Relaxed structures: InGa5Sc2N8

One point defect at a time was put into InGa5Sc2N8: Sc-on-Ga antisite (site 2 of 2); N interstitial; O interstitial. The perfect cell has 32 atoms. Its lattice was held, and the atoms relaxed.

A neutral Sc-on-Ga antisite (site 2 of 2) in InGa5Sc2N8 (P-42m), 32-atom cell, relaxed in PBEsol:
{"group": "I-4m2", "cell": {"a": 6.543, "c": 18.728}, "sites": [["Ga", "2d", 0, 0.5, 0.75], ["Ga", "16j", 0.2465, 0.2525, 0.8722], ["In", "4f", 0, 0.5, 0.0025], ["N", "8i", 0, 0.2398, 0.4287], ["N", "8i", 0, 0.2455, 0.9314], ["N", "8i", 0, 0.2492, 0.1841], ["N", "8i", 0, 0.2611, 0.6874], ["Sc", "2a", 0, 0, 0], ["Sc", "2b", 0, 0, 0.5], ["Sc", "2c", 0, 0.5, 0.25], ["Sc", "4e", 0, 0, 0.2498]]}

A neutral N interstitial in InGa5Sc2N8 (P-42m), 32-atom cell, spin-polarized, relaxed in PBEsol:
33
Lattice="-4.6267 4.6267 0 -4.6267 -4.6267 0 4.6267 0 9.3638" pbc="T T T"
Ga -2.328 -2.326 0.024
Sc -9.241 0.009 0.002
Ga -6.918 -2.297 0.06
Sc -4.65 -0.025 0.075
N -1.201 -1.195 1.124
N -3.432 -3.427 1.181
N -5.838 -1.21 1.239
N -3.42 1.21 1.173
Ga -2.293 -0.016 2.235
Ga -4.652 2.335 2.233
Ga -4.605 -2.319 2.291
Ga -6.952 0.024 2.289
N -3.454 -1.13 3.311
N -1.112 1.095 3.34
N -5.762 1.172 3.311
N -3.552 3.528 3.332
Sc -4.576 0.05 4.595
In -2.383 2.265 4.569
In -2.353 -2.35 4.715
Sc -0.002 0.01 4.722
N -1.546 4.013 5.75
N -0.565 3.084 5.766
N -1.135 -1.134 6.008
N -3.48 1.148 6.015
N 1.1 1.088 6.065
Ga -0.01 -2.312 7.097
Ga -2.311 -0.009 7.097
Ga 2.185 0.086 7.252
Ga 0.106 2.174 7.263
N -1.198 -3.404 8.229
N -3.392 -1.2 8.236
N 1.165 -1.225 8.249
N -1.223 1.167 8.251

A neutral O interstitial in InGa5Sc2N8 (P-42m), 32-atom cell, relaxed in PBEsol:
33
Lattice="-4.6267 4.6267 0 -4.6267 -4.6267 0 4.6267 0 9.3638" pbc="T T T"
Ga -2.327 -2.336 0.031
Sc -4.6 4.607 0.035
Sc -4.645 -0.052 0.078
Ga -2.272 2.293 0.087
N -1.229 -1.201 1.142
N -3.433 -3.429 1.2
N -3.439 1.193 1.184
N -5.841 -1.219 1.257
Ga -4.686 2.315 2.237
Ga -4.623 -2.331 2.323
Ga -6.968 0.004 2.31
Ga -2.314 -0.022 2.271
N -5.748 1.124 3.343
N -3.648 3.56 3.307
N -3.463 -1.152 3.356
N -1.176 1.13 3.378
In -2.53 2.271 4.563
In -2.304 -2.351 4.722
Sc -4.615 -0.024 4.663
Sc -0.022 0.063 4.736
O -0.394 2.901 5.75
N -1.569 3.784 5.7
N -1.105 -1.132 6.025
N -3.525 1.086 6.046
N 1.208 1.031 6.078
Ga 0.001 -2.326 7.124
Ga -2.292 -0.012 7.107
Ga 2.304 -0.009 7.227
Ga 0.233 2.107 7.314
N -1.189 1.18 8.239
N -1.173 -3.434 8.253
N -3.354 -1.212 8.261
N 1.184 -1.234 8.251
